Relaxed structures: NiZn

The crystal structure of NiZn was changed from CsCl type to P4/mmm, C2/m or CuPt type. The composition was held, and the atoms and the lattice relaxed within each structure's symmetry.

NiZn (R-3m), started as C2/m, relaxed in PBE (GPAW):
{"group": "R-3m", "cell": {"a": 2.642, "c": 12.124}, "sites": [["Ni", "3a", 0, 0, 0], ["Zn", "3b", 0, 0, 0.5]]}
